Relaxed structures: SrPtCuZn

A uniaxial stress strained SrPtCuZn along [1-100]. Positive strain is tensile. The atoms and the rest of the lattice relaxed, so that the only stress is the imposed one.

SrPtCuZn (R3m), relaxed in SG4 (VASP):
{"group": "R3m", "cell": {"a": 4.325, "c": 15.618}, "sites": [["Cu", "3a", 0, 0, 0.1882], ["Pt", "3a", 0, 0, 0.8048], ["Sr", "3a", 0, 0, 0], ["Zn", "3a", 0, 0, 0.4933]]}

SrPtCuZn (R3m), +0.8% uniaxial strain along [1-100], relaxed in r2SCAN (our DFT code):
{"group": "Cm", "cell": {"a": 7.58, "b": 4.325, "c": 5.824, "beta": 115.65}, "sites": [["Cu", "2a", 0.1872, 0, 0.563], ["Pt", "2a", 0.3054, 0.5, 0.4172], ["Sr", "2a", 0.0004, 0, 0.0004], ["Zn", "2a", 0.4934, 0, 0.4786]]}

SrPtCuZn (R3m), +0.8% uniaxial strain along [1-100], relaxed in PBEsol (our DFT code):
{"group": "Cm", "cell": {"a": 7.538, "b": 4.302, "c": 5.756, "beta": 115.81}, "sites": [["Cu", "2a", 0.1878, 0, 0.5645], ["Pt", "2a", 0.3046, 0.5, 0.4149], ["Sr", "2a", 0.0003, 0, 0.0001], ["Zn", "2a", 0.4937, 0, 0.4797]]}

SrPtCuZn (R3m), +0.8% uniaxial strain along [1-100], relaxed in HSE06 (our DFT code):
{"group": "Cm", "cell": {"a": 7.671, "b": 4.376, "c": 5.83, "beta": 115.91}, "sites": [["Cu", "2a", 0.1885, 0, 0.567], ["Pt", "2a", 0.3054, 0.5, 0.4173], ["Sr", "2a", 0.0013, 0, 0.0023], ["Zn", "2a", 0.4913, 0, 0.4726]]}

SrPtCuZn (R3m), +1.6% uniaxial strain along [1-100], relaxed in r2SCAN (our DFT code):
{"group": "Cm", "cell": {"a": 7.64, "b": 4.308, "c": 5.827, "beta": 115.82}, "sites": [["Cu", "2a", 0.1867, 0, 0.5628], ["Pt", "2a", 0.3052, 0.5, 0.4178], ["Sr", "2a", 0.0008, 0, 0.0006], ["Zn", "2a", 0.4936, 0, 0.478]]}

SrPtCuZn (R3m), +1.6% uniaxial strain along [1-100], relaxed in PBEsol (our DFT code):
{"group": "Cm", "cell": {"a": 7.598, "b": 4.286, "c": 5.757, "beta": 115.95}, "sites": [["Cu", "2a", 0.1873, 0, 0.5643], ["Pt", "2a", 0.3046, 0.5, 0.4156], ["Sr", "2a", 0.0006, 0, 0.0003], ["Zn", "2a", 0.494, 0, 0.479]]}

SrPtCuZn (R3m), +1.6% uniaxial strain along [1-100], relaxed in HSE06 (our DFT code):
{"group": "Cm", "cell": {"a": 7.732, "b": 4.358, "c": 5.831, "beta": 116.05}, "sites": [["Cu", "2a", 0.1879, 0, 0.5669], ["Pt", "2a", 0.3051, 0.5, 0.4178], ["Sr", "2a", 0.0019, 0, 0.0024], ["Zn", "2a", 0.4916, 0, 0.4721]]}

SrPtCuZn (R3m), +2.4% uniaxial strain along [1-100], relaxed in r2SCAN (our DFT code):
{"group": "Cm", "cell": {"a": 7.7, "b": 4.291, "c": 5.83, "beta": 115.99}, "sites": [["Cu", "2a", 0.1862, 0, 0.5626], ["Pt", "2a", 0.3051, 0.5, 0.4185], ["Sr", "2a", 0.0012, 0, 0.0007], ["Zn", "2a", 0.4939, 0, 0.4774]]}

SrPtCuZn (R3m), +2.4% uniaxial strain along [1-100], relaxed in PBEsol (our DFT code):
{"group": "Cm", "cell": {"a": 7.658, "b": 4.269, "c": 5.758, "beta": 116.11}, "sites": [["Cu", "2a", 0.1868, 0, 0.5642], ["Pt", "2a", 0.3044, 0.5, 0.4163], ["Sr", "2a", 0.001, 0, 0.0004], ["Zn", "2a", 0.4942, 0, 0.4783]]}

SrPtCuZn (R3m), +2.4% uniaxial strain along [1-100], relaxed in SG4 (VASP):
{"group": "Cm", "cell": {"a": 7.671, "b": 4.277, "c": 5.775, "beta": 116.02}, "sites": [["Cu", "2a", 0.1869, 0, 0.5642], ["Pt", "2a", 0.3045, 0.5, 0.4166], ["Sr", "2a", 0.0009, 0, 0.0004], ["Zn", "2a", 0.4941, 0, 0.4781]]}

SrPtCuZn (R3m), +2.4% uniaxial strain along [1-100], relaxed in HSEsol (our DFT code):
{"group": "Cm", "cell": {"a": 7.698, "b": 4.288, "c": 5.758, "beta": 116.18}, "sites": [["Cu", "2a", 0.1869, 0, 0.5658], ["Pt", "2a", 0.3046, 0.5, 0.4176], ["Sr", "2a", 0.0023, 0, 0.0022], ["Zn", "2a", 0.4926, 0, 0.4736]]}

SrPtCuZn (R3m), +2.4% uniaxial strain along [1-100], relaxed in HSE06 (our DFT code):
{"group": "Cm", "cell": {"a": 7.793, "b": 4.34, "c": 5.834, "beta": 116.2}, "sites": [["Cu", "2a", 0.1874, 0, 0.5669], ["Pt", "2a", 0.3047, 0.5, 0.4182], ["Sr", "2a", 0.0025, 0, 0.0024], ["Zn", "2a", 0.4918, 0, 0.4717]]}

SrPtCuZn (R3m), +2.4% uniaxial strain along [1-100], other dimensions held, relaxed in r2SCAN (our DFT code):
{"group": "Cm", "cell": {"a": 7.7, "b": 4.341, "c": 5.848, "beta": 116.03}, "sites": [["Cu", "2a", 0.186, 0, 0.5606], ["Pt", "2a", 0.3063, 0.5, 0.4211], ["Sr", "2a", 0.0011, 0, 0.0012], ["Zn", "2a", 0.4931, 0, 0.4764]]}

SrPtCuZn (R3m), +2.4% uniaxial strain along [1-100], other dimensions held, relaxed in PBEsol (our DFT code):
{"group": "Cm", "cell": {"a": 7.658, "b": 4.318, "c": 5.781, "beta": 116.2}, "sites": [["Cu", "2a", 0.1865, 0, 0.562], ["Pt", "2a", 0.3056, 0.5, 0.4191], ["Sr", "2a", 0.001, 0, 0.001], ["Zn", "2a", 0.4933, 0, 0.4771]]}

SrPtCuZn (R3m), +2.4% uniaxial strain along [1-100], other dimensions held, relaxed in HSE06 (our DFT code):
{"group": "Cm", "cell": {"a": 7.793, "b": 4.394, "c": 5.857, "beta": 116.33}, "sites": [["Cu", "2a", 0.1871, 0, 0.5645], ["Pt", "2a", 0.306, 0.5, 0.4208], ["Sr", "2a", 0.0022, 0, 0.0028], ["Zn", "2a", 0.4911, 0, 0.471]]}
